Tetragonal Co3CuAl4 from first principles

The starting structure is a calculated one from the Alexandria database (agm005939744).

How was it computed?
Structure relaxed by r2SCAN in the program VASP. Relaxed separately: PBEsol (VASP) and the machine-learned potential MACE-MPA-0.

Computing times, on virtual CPUs of a shared AMD EPYC server
Method | k-points | One run
r2SCAN (VASP) | 13×13×3 | not given
r2SCAN (GPAW) | 13×13×3 | 4 min on 4 CPUs
PBEsol (VASP) | 13×13×3 | not given
OFR2 (VASP) | 13×13×3 | not given
revTPSS (VASP) | 13×13×3 | not given
MACE-MPA-0 | n/a | under 1 s on 1 CPU
One run is the wall time to compute the 8-atom cell from scratch, at fixed geometry with those k-points, plus any analysis of its bands, orbitals and charges, which differs between methods.

The properties listed below are for a state with no moment on Co. The density of states is a broadened average over interpolated bands, and can be 20% or more from the value at the Fermi level itself.

What does the calculation predict?
Method | Formation energy (eV/atom) | Volume per atom (Å³) | Bulk modulus (GPa) | Density of states at E_F (states/eV per atom)
r2SCAN | −0.487 | 11.63 | n/a | 0.35
PBEsol | −0.533 | 11.65 | n/a | 0.39
MACE-MPA-0 | −0.510 | 11.91 | 172 | n/a

It has no band gap in r2SCAN, and the states at the Fermi level are mainly Co d. The force field EAM has no result, as it relaxes the parent to another structure.

What is known of its stability?
At 0 K, MACE-MPA-0 finds no imaginary vibration in a supercell of 32 atoms.

Where are the atoms?
The crystal is tetragonal (P4/mmm). Its primitive cell in JSON:
{"lattice_angstrom": [[2.8223, 0.0, 0.0], [0.0, 0.0, -2.8223], [0.0, 11.6807, 0.0]], "species": ["Al", "Al", "Al", "Al", "Co", "Co", "Co", "Cu"], "fractional": [[0.5, 0.5, 0.1215], [0.5, 0.5, 0.8785], [0.5, 0.5, 0.3638], [0.5, 0.5, 0.6362], [0.0, 0.0, 0.0], [0.0, 0.0, 0.2435], [0.0, 0.0, 0.7565], [0.0, 0.0, 0.5]]}